Computed properties of Co2ZrGe2 (I4/mmm)

The starting structure is a calculated one from the Open Quantum Materials Database.

Method
The geometry is from r2SCAN (our DFT code, 500 eV cutoff) under symmetry constraints. Values from the hybrid HSE06 (our DFT code), PBEsol (our DFT code) and the machine-learned potential PET-OMat-S follow a separate relaxation.

Computing times, on virtual CPUs of a shared AMD EPYC server
Method | k-points | One run
r2SCAN (our DFT code) | 11×11×11 | 49 s on 1 CPU
r2SCAN (VASP) | 11×11×11 | not given
PBEsol (our DFT code) | 11×11×11 | 43 s on 1 CPU
r2SCAN-L (VASP) | 11×11×11 | not given
r2SCAN+rVV10 (our DFT code) | 11×11×11 | 34 s on 1 CPU
HSE03 (our DFT code) | 9×9×9 | 51 s on 6 CPUs
HSE06 (our DFT code) | 9×9×9 | 48 s on 6 CPUs
PET-OMat-S | n/a | under 1 s on 1 CPU
PBEsol+DMFT (w2dynamics) | 10×10×10 | not given
One run is the wall time to compute the 5-atom cell from scratch, at fixed geometry with those k-points, plus any analysis of its bands, orbitals and charges, which differs between methods. DMFT's k-points and times are for primitive cells, which can have fewer atoms, and one run covers its bands and all the iterations of its loop.

The properties listed below are for a state with no moment on Co. HSE06 tends to make a metal's bands too wide and its moments too large, so a GGA is often nearer to measurement. The density of states is a broadened average over interpolated bands, and can be 20% or more from the value at the Fermi level itself. The k-mesh alone can make changes of about 3% in the density of states, so its trend here is hardly resolved.

Properties
Property | r2SCAN | HSE06 | PBEsol | PET-OMat-S
Formation energy (eV/atom) | −0.430 | −0.342 | −0.569 | −0.482
Volume per atom (Å³) | 14.37 | 14.21 | 14.17 | 14.73
Bulk modulus (GPa) | n/a | 183 | 179 | 157
Density of states at E_F (states/eV per atom) | 0.53 | 0.33 | 0.62 | n/a
Shear modulus (GPa) | n/a | 103 | 88 | 68
Debye temperature from elasticity (K) | n/a | 482 | 446 | 397
Highest phonon at Γ (cm⁻¹) | 332 | 346 | 337 | 323

It has no band gap in r2SCAN, and the states at the Fermi level are mainly Co d and Zr d. It has none in HSE03 or HSE06 either. Dynamical mean-field theory (PBEsol+DMFT in w2dynamics; U = 7.3 eV and J = 0.88 eV on Co d) describes the paramagnet at 600 K. Such results depend on U and J. The paramagnet is a Fermi liquid. It has a mass enhancement of 1.3 and no large unscreened d moment.

Stability
At 0 K, r2SCAN finds no imaginary vibration at the zone centre.

Structure
Tetragonal, I4/mmm (No. 139), with a = 3.794 Å, c = 9.983 Å
Co 4d (0, 1/2, 1/4)
Ge 4e (0, 0, 0.378)
Zr 2a (0, 0, 0)